Cubic ScPtPdIn from first principles

The starting structure is a calculated one from the Open Quantum Materials Database.

We optimised the atoms and lattice with plane-wave r2SCAN in our DFT code, keeping the symmetry. We then ran the hybrid HSE06 (our DFT code) and the hybrid HISS+SOC (our DFT code) on the result. For comparison we relaxed it with PBEsol (our DFT code).

Computing times, on virtual CPUs of a shared AMD EPYC server
Method | k-points | One run
r2SCAN (our DFT code) | 10×10×10 | 38 s on 1 CPU
r2SCAN (VASP) | 10×10×10 | not given
PBEsol (our DFT code) | 10×10×10 | 30 s on 1 CPU
TM (VASP) | 10×10×10 | not given
r2SCAN+SOC (our DFT code) | 10×10×10 | 57 s on 1 CPU
HSE06 (our DFT code) | 10×10×10 | 38 s on 8 CPUs
HISS+SOC (our DFT code) | 10×10×10 | 3.7 min on 16 CPUs
PBEsol+DMFT (w2dynamics) | 8×8×8 | not given
One run is the wall time to compute the 4-atom cell from scratch, at fixed geometry with those k-points, plus any analysis of its bands, orbitals and charges, which differs between methods. DMFT's k-points and times are for primitive cells, which can have fewer atoms, and one run covers its bands and all the iterations of its loop.

The Fermi velocity is from interpolated bands, which at times puts it 10 to 20% too low. HSE06 tends to make a metal's bands too wide and its moments too large, so a GGA is often nearer to measurement. HISS+SOC tends to make a metal's bands too wide and its moments too large, so a GGA is often nearer to measurement. HISS is a doubly range-separated hybrid on PBE, with exact exchange only at middle range. The density of states is a broadened average over interpolated bands, and can be 20% or more from the value at the Fermi level itself.

The crystal is cubic (F-43m). Its primitive cell in extended XYZ format, in Å:
4
Lattice="0 3.2675 3.2675 3.2675 0 3.2675 3.2675 3.2675 0" pbc="T T T"
Sc 0 0 0
Pd 4.901 4.901 4.901
In 3.268 3.268 3.268
Pt 1.634 1.634 1.634

Property | Method and value
Formation energy (eV/atom) | r2SCAN gives −0.990, PBEsol gives −0.916
Volume per atom (Å³) | r2SCAN gives 17.44, PBEsol gives 17.09
Bulk modulus (GPa) | PBEsol gives 150
Density of states at E_F (states/eV per atom) | r2SCAN gives 0.45, HSE06 gives 0.38, PBEsol gives 0.47, HISS+SOC gives 0.36
Shear modulus (GPa) | PBEsol gives 38
Highest phonon at Γ (cm⁻¹) | PBEsol gives 219
Mean Fermi velocity (10⁵ m/s) | r2SCAN gives 7.1, HSE06 gives 8.4, PBEsol gives 6.7, HISS+SOC gives 8.6

It has no band gap in r2SCAN. It has none in HSE06 or HISS+SOC either. Dynamical mean-field theory (PBEsol+DMFT in w2dynamics; U = 5.1 eV and J = 0.7 eV on Pd d) describes the paramagnet at 600 K. Such results depend on U and J. The paramagnet is a Fermi liquid. It has a mass enhancement of 1.0 and no large unscreened d moment.

At 0 K, PBEsol finds no imaginary vibration at the zone centre.